Relaxed structures: Al5P2As2Sb

In Al5P2As2Sb, every Sb atom was replaced by N or Bi. Each began in the structure of Al5P2As2Sb, and the atoms and the lattice relaxed within its symmetry.

Al5P2As2Sb (R3m), relaxed in rVV10 (VASP):
{"group": "R3m", "cell": {"a": 4.072, "c": 50.057}, "sites": [["Al", "3a", 0, 0, 0.0445], ["Al", "3a", 0, 0, 0.2491], ["Al", "3a", 0, 0, 0.4535], ["Al", "3a", 0, 0, 0.649], ["Al", "3a", 0, 0, 0.8534], ["As", "3a", 0, 0, 0.5991], ["As", "3a", 0, 0, 0.8035], ["P", "3a", 0, 0, 0.2012], ["P", "3a", 0, 0, 0.9967], ["Sb", "3a", 0, 0, 0.3998]]}

Al5P2As2Sb (R3m), relaxed in r2SCAN-L (VASP):
{"group": "R3m", "cell": {"a": 4.014, "c": 49.354}, "sites": [["Al", "3a", 0, 0, 0.1468], ["Al", "3a", 0, 0, 0.3512], ["Al", "3a", 0, 0, 0.5463], ["Al", "3a", 0, 0, 0.751], ["Al", "3a", 0, 0, 0.9553], ["As", "3a", 0, 0, 0.1965], ["As", "3a", 0, 0, 0.401], ["P", "3a", 0, 0, 0.0032], ["P", "3a", 0, 0, 0.7989], ["Sb", "3a", 0, 0, 0.5999]]}

Al5P2As2Sb (R3m), relaxed in r2SCAN+D3(BJ)-ATM (our DFT code):
{"group": "R3m", "cell": {"a": 4.009, "c": 49.284}, "sites": [["Al", "3a", 0, 0, 0.1468], ["Al", "3a", 0, 0, 0.3512], ["Al", "3a", 0, 0, 0.5464], ["Al", "3a", 0, 0, 0.7508], ["Al", "3a", 0, 0, 0.9554], ["As", "3a", 0, 0, 0.1966], ["As", "3a", 0, 0, 0.4009], ["P", "3a", 0, 0, 0.0033], ["P", "3a", 0, 0, 0.7989], ["Sb", "3a", 0, 0, 0.5999]]}

Al5P2As2Sb (R3m), relaxed in HSEsol (our DFT code):
{"group": "R3m", "cell": {"a": 4.0, "c": 49.175}, "sites": [["Al", "3a", 0, 0, 0.1468], ["Al", "3a", 0, 0, 0.3511], ["Al", "3a", 0, 0, 0.5464], ["Al", "3a", 0, 0, 0.7508], ["Al", "3a", 0, 0, 0.9553], ["As", "3a", 0, 0, 0.1966], ["As", "3a", 0, 0, 0.4009], ["P", "3a", 0, 0, 0.0033], ["P", "3a", 0, 0, 0.7989], ["Sb", "3a", 0, 0, 0.5999]]}

Al5P2As2Sb (R3m), relaxed in optB88-vdW (CP2K):
{"group": "R3m", "cell": {"a": 4.055, "c": 49.806}, "sites": [["Al", "3a", 0, 0, 0.1467], ["Al", "3a", 0, 0, 0.351], ["Al", "3a", 0, 0, 0.5466], ["Al", "3a", 0, 0, 0.7508], ["Al", "3a", 0, 0, 0.9553], ["As", "3a", 0, 0, 0.1966], ["As", "3a", 0, 0, 0.4008], ["P", "3a", 0, 0, 0.0031], ["P", "3a", 0, 0, 0.7988], ["Sb", "3a", 0, 0, 0.6003]]}

Al5P2As2N (R3m), unstable to distortion according to a learned potential, relaxed in HSEsol (our DFT code):
{"group": "R3m", "cell": {"a": 3.763, "c": 46.354}, "sites": [["Al", "3a", 0, 0, 0.0567], ["Al", "3a", 0, 0, 0.249], ["Al", "3a", 0, 0, 0.4404], ["Al", "3a", 0, 0, 0.655], ["Al", "3a", 0, 0, 0.847], ["As", "3a", 0, 0, 0.6027], ["As", "3a", 0, 0, 0.7946], ["N", "3a", 0, 0, 0.4001], ["P", "3a", 0, 0, 0.0062], ["P", "3a", 0, 0, 0.1983]]}

Al5P2As2Bi (R3m), relaxed in PBEsol (our DFT code):
{"group": "R3m", "cell": {"a": 4.028, "c": 49.83}, "sites": [["Al", "3a", 0, 0, 0.0427], ["Al", "3a", 0, 0, 0.2491], ["Al", "3a", 0, 0, 0.4553], ["Al", "3a", 0, 0, 0.6479], ["Al", "3a", 0, 0, 0.8542], ["As", "3a", 0, 0, 0.5987], ["As", "3a", 0, 0, 0.8046], ["Bi", "3a", 0, 0, 0.4007], ["P", "3a", 0, 0, 0.2015], ["P", "3a", 0, 0, 0.9954]]}

Al5P2As2Bi (R3m), relaxed in rVV10 (VASP):
{"group": "R3m", "cell": {"a": 4.09, "c": 50.588}, "sites": [["Al", "3a", 0, 0, 0.1457], ["Al", "3a", 0, 0, 0.352], ["Al", "3a", 0, 0, 0.5447], ["Al", "3a", 0, 0, 0.751], ["Al", "3a", 0, 0, 0.9575], ["As", "3a", 0, 0, 0.1952], ["As", "3a", 0, 0, 0.4013], ["Bi", "3a", 0, 0, 0.5996], ["P", "3a", 0, 0, 0.0046], ["P", "3a", 0, 0, 0.7984]]}

Al5P2As2Bi (R3m), relaxed in r2SCAN-L (VASP):
{"group": "R3m", "cell": {"a": 4.033, "c": 49.755}, "sites": [["Al", "3a", 0, 0, 0.0431], ["Al", "3a", 0, 0, 0.2491], ["Al", "3a", 0, 0, 0.4548], ["Al", "3a", 0, 0, 0.6482], ["Al", "3a", 0, 0, 0.854], ["As", "3a", 0, 0, 0.5988], ["As", "3a", 0, 0, 0.8044], ["Bi", "3a", 0, 0, 0.4003], ["P", "3a", 0, 0, 0.2015], ["P", "3a", 0, 0, 0.9957]]}

Al5P2As2Bi (R3m), relaxed in r2SCAN+D3(BJ)-ATM (our DFT code):
{"group": "R3m", "cell": {"a": 4.026, "c": 49.652}, "sites": [["Al", "3a", 0, 0, 0.0432], ["Al", "3a", 0, 0, 0.2492], ["Al", "3a", 0, 0, 0.455], ["Al", "3a", 0, 0, 0.6481], ["Al", "3a", 0, 0, 0.8539], ["As", "3a", 0, 0, 0.5987], ["As", "3a", 0, 0, 0.8044], ["Bi", "3a", 0, 0, 0.4005], ["P", "3a", 0, 0, 0.2014], ["P", "3a", 0, 0, 0.9957]]}

Al5P2As2Bi (R3m), relaxed in HSE06 (our DFT code):
{"group": "R3m", "cell": {"a": 4.042, "c": 49.771}, "sites": [["Al", "3a", 0, 0, 0.1462], ["Al", "3a", 0, 0, 0.3517], ["Al", "3a", 0, 0, 0.5453], ["Al", "3a", 0, 0, 0.7508], ["Al", "3a", 0, 0, 0.9566], ["As", "3a", 0, 0, 0.1958], ["As", "3a", 0, 0, 0.4012], ["Bi", "3a", 0, 0, 0.5997], ["P", "3a", 0, 0, 0.0041], ["P", "3a", 0, 0, 0.7986]]}

Al5P2As2Bi (R3m), relaxed in HSEsol (our DFT code):
{"group": "R3m", "cell": {"a": 4.019, "c": 49.491}, "sites": [["Al", "3a", 0, 0, 0.0434], ["Al", "3a", 0, 0, 0.2492], ["Al", "3a", 0, 0, 0.4547], ["Al", "3a", 0, 0, 0.6483], ["Al", "3a", 0, 0, 0.8538], ["As", "3a", 0, 0, 0.5988], ["As", "3a", 0, 0, 0.8042], ["Bi", "3a", 0, 0, 0.4004], ["P", "3a", 0, 0, 0.2014], ["P", "3a", 0, 0, 0.9958]]}

Al5P2As2Bi (R3m), relaxed in optB88-vdW (CP2K):
{"group": "R3m", "cell": {"a": 4.075, "c": 50.218}, "sites": [["Al", "3a", 0, 0, 0.146], ["Al", "3a", 0, 0, 0.3518], ["Al", "3a", 0, 0, 0.5452], ["Al", "3a", 0, 0, 0.7509], ["Al", "3a", 0, 0, 0.9568], ["As", "3a", 0, 0, 0.1956], ["As", "3a", 0, 0, 0.4012], ["Bi", "3a", 0, 0, 0.5999], ["P", "3a", 0, 0, 0.0042], ["P", "3a", 0, 0, 0.7984]]}
